Magnetic moments of Ca2Co3Ge2 (Pmma)

The starting structure is that of Ca2Ni3Ge2 (Pmma), with Ni replaced by Co.

VASP relaxed the atoms and the lattice in PBE, with PBE PAW potentials (Ca_pv, Co, Ge_d), a 520 eV cutoff, Gaussian smearing of 0.1 eV and 3×7×4 k-points along the computed cell's own vectors. The spins are collinear and spin–orbit coupling is left out, so no moment has an orbital part. An atom's moment is the part within a sphere round it, so the atoms' moments needn't add up to the cell's. In a test, such moments on V to Ni lay typically 0.2 to 0.4 μB from measured ordered moments. In a test, a search of spin orders like the one below ended with antiparallel spins for three in four known antiferromagnets, and with parallel ones for seven in eight ferromagnets.

Computing times, on virtual CPUs of a shared Intel Xeon server
Method | k-points | Work | Runs | Total CPU time
PBE (VASP) | 3×7×4 | 1 cell of 14 atoms, relaxed | 6 | 4.6 h
A total includes any relaxation, mostly from another method's geometry, and further runs for band edges, spin states, other properties or references, whose cells and meshes can differ.

The PBE formation energy is against the pure elements, each relaxed by the same method, and has no fitted corrections. In a test on known compounds, such values lay typically 0.05 eV per atom from measured enthalpies, and over 0.18 in one case of ten. It doesn't show whether the crystal is stable against other compounds.

Net spin moment of the 14-atom cell: PBE gives 6.48 μB
Formation energy: PBE gives −0.307 eV/atom
Volume: PBE gives 18.41 Å³ per atom

In PBE the state given has parallel spins, and no gap or one of under 0.1 eV. Its spins started with sizes of 2.5 μB on Co. The crystal was first relaxed from a start with parallel spins, and two other patterns of signs were then tried at that geometry. The first state is the one given. The nearest other had antiparallel spins that cancel, and lay 2 meV per atom of Co above it. So small a difference leaves the true order open. The relaxation kept the symmetry of the atoms and their starting spins. Any distortions of under 0.02 Å were then averaged out.

The crystal is orthorhombic, Pmma (No. 51), with a = 8.846 Å, b = 4.039 Å, c = 7.214 Å. These and the sites are of the conventional cell, and the computed one has 14 atoms.

Element | Site | Position | Spin moment in PBE (μB)
Ca | 2e | 3/4, 0, 0.1850 | −0.03
Ca | 2d | 0, 1/2, 1/2 | −0.01
Co | 2f | 1/4, 1/2, 0.1790 | 1.38
Co | 4i | 0.0871, 0, 0.1378 | 0.97
Ge | 2e | 1/4, 0, 0.3981 | −0.01
Ge | 2b | 0, 1/2, 0 | −0.02